Crystal record: Ta3W2Ru5 (P2/m)

Ta3W2Ru5 was built from Ta3Nb2Ru5 (P2/m; itself made from TaRu by substitution) by replacing Nb by W.

Method
Structure relaxed by PBE in the program VASP. Relaxed separately: the machine-learned potential SevenNet-l3i5.

Computing times, on virtual CPUs of a shared server
Method | k-points | One run
PBE (VASP) | 5×10×4 | 3.4 min on 2 CPUs
r2SCAN (VASP) | 5×10×4 | 6.7 min on 4 CPUs
SevenNet-l3i5 | n/a | under 1 s on 1 CPU
One run is the wall time to compute the 10-atom cell from scratch, at fixed geometry with those k-points, plus any analysis of its bands, orbitals and charges, which differs between methods.

The density of states is a broadened average over interpolated bands, and can be 20% or more from the value at the Fermi level itself.

Structure
The crystal is monoclinic (P2/m). Its primitive cell in JSON:
{"lattice_angstrom": [[-0.8639, 0.0, -6.9059], [0.0, -3.0005, 0.0], [-7.5606, 0.0, -0.1196]], "species": ["W", "W", "Ru", "Ru", "Ru", "Ru", "Ru", "Ta", "Ta", "Ta"], "fractional": [[0.8275, 0.5, 0.0958], [0.1725, 0.5, 0.9042], [0.8796, 0.0, 0.7854], [0.1204, 0.0, 0.2146], [0.2867, 0.0, 0.583], [0.5, 0.0, 0.0], [0.7133, 0.0, 0.417], [0.0, 0.5, 0.5], [0.4379, 0.5, 0.2884], [0.5621, 0.5, 0.7116]]}

Stability
At 0 K, SevenNet-l3i5 finds it unstable, with imaginary vibration at the zone centre (down to 48i cm⁻¹).

Properties
Method | Formation energy (eV/atom) | Volume per atom (Å³) | Bulk modulus (GPa) | Density of states at E_F (states/eV per atom)
PBE | −0.181 | 15.64 | n/a | 0.62
SevenNet-l3i5 | −0.179 | 15.97 | 231 | n/a

It has no band gap in PBE, and the states at the Fermi level are mainly Ru d, Ta d and W d.